Tl3BiS4 (I4/mmm)

This crystal was built from In3BiTe4 (I4/mmm) by replacing In by Tl, then replacing Te by S.

How was it computed?
The geometry is from r2SCAN (500 eV cutoff) under symmetry constraints. Values from the hybrid HSE06 and PBEsol follow a separate relaxation.

Computing times, on virtual CPUs of a shared AMD EPYC server
Method | k-points | One run
r2SCAN | 8×8×8 | 58 s on 1 CPU
PBEsol | 8×8×8 | 41 s on 1 CPU
HSE06 | 7×7×7 | 39 s on 8 CPUs
One run is the wall time to compute the 8-atom cell from scratch, at fixed geometry with those k-points, plus any analysis of its bands, orbitals and charges, which differs between methods.

A machine-learned potential finds that this structure, once disturbed, distorts and gains at least 19 meV per atom. The formation energy's elemental references include the S8 molecule. HSE06 tends to make a metal's bands too wide and its moments too large, so a GGA is often nearer to measurement. The density of states is a broadened average over interpolated bands, and can be 20% or more from the value at the Fermi level itself.

What does the calculation predict?
Property | Method and value
Formation energy (eV/atom) | r2SCAN gives −0.344, HSE06 gives −0.215, PBEsol gives −0.288
Volume per atom (Å³) | r2SCAN gives 25.52, HSE06 gives 25.46, PBEsol gives 24.49
Bulk modulus (GPa) | HSE06 gives 48, PBEsol gives 54
Density of states at E_F (states/eV per atom) | r2SCAN gives 0.43, HSE06 gives 0.37, PBEsol gives 0.43
Shear modulus (GPa) | PBEsol gives 17
Debye temperature from elasticity (K) | PBEsol gives 168

It has no band gap in r2SCAN, and the states at the Fermi level are mainly S p and Tl s. It has none in HSE06 either.

What is known of its stability?
At 0 K, r2SCAN finds it unstable, with imaginary vibration at the zone centre (down to 91i cm⁻¹), though PBEsol finds no imaginary vibration at the zone centre.

Where are the atoms?
The crystal is tetragonal (I4/mmm). Its primitive cell in extended XYZ format, in Å:
8
Lattice="-2.9018 2.9018 6.0619 2.9018 -2.9018 6.0619 2.9018 2.9018 -6.0619" pbc="T T T"
Tl 0 0 6.062
Tl 0 2.902 3.031
Tl 2.902 0 3.031
S 0 2.902 0
S 2.902 0 0
S 0 0 2.816
S 0 0 9.308
Bi 0 0 0